Crystal record: EuPbTe2 (R-3m)

The starting structure is that of PbTe (Fm-3m), with half of the Pb replaced by Eu in one ordered arrangement.

How was it computed?
PBE: plane-wave DFT (VASP), gave the structure
SevenNet-0: machine-learned potential, relaxed for itself

Computing times, on virtual CPUs of a shared server
Method | k-points | One run
PBE (VASP) | 10×10×10 | 4.6 min on 8 CPUs
r2SCAN (VASP) | 10×10×10 | 17 min on 6 CPUs
SevenNet-0 | n/a | under 1 s on 1 CPU
One run is the wall time to compute the 4-atom cell from scratch, at fixed geometry with those k-points, plus any analysis of its bands, orbitals and charges, which differs between methods.

Spin-orbit coupling is left out of the properties listed below, though the crystal holds Pb and Te. PBE: The 4f electrons are frozen in the core as in Yb2+, so there are no 4f levels or moments; without U the 4f levels lie too near the Fermi level. Bulk EuPbTe2 was computed with parallel spins. At its relaxed geometry under PBE, one antiparallel start ends within 15 meV per magnetic atom, so the true order is left open.

Where are the atoms?
The crystal is trigonal (R-3m). Its primitive cell in extended XYZ format, in Å:
4
Lattice="4.6475 0 0 -2.3238 -4.0249 0 0 2.6832 -7.6181" pbc="T T T"
Te 2.324 -1.342 -1.885
Te 0 0 -5.733
Eu 0 0 0
Pb 2.324 1.342 -3.809

Eu has 6 Te at 3.28 Å.

What does the calculation predict?
Property | PBE | SevenNet-0
Band gap (eV) | 0.09 | n/a
Formation energy (eV/atom) | −1.028 | −1.057
Spin moment per atom (μB) | 1.75 | n/a
Volume per atom (Å³) | 35.63 | 35.66
Bulk modulus (GPa) | n/a | 33

The PBE gap is so narrow that the bands may be crossed or inverted.

What is known of its stability?
At 0 K, SevenNet-0 finds no imaginary vibration in a supercell of 32 atoms.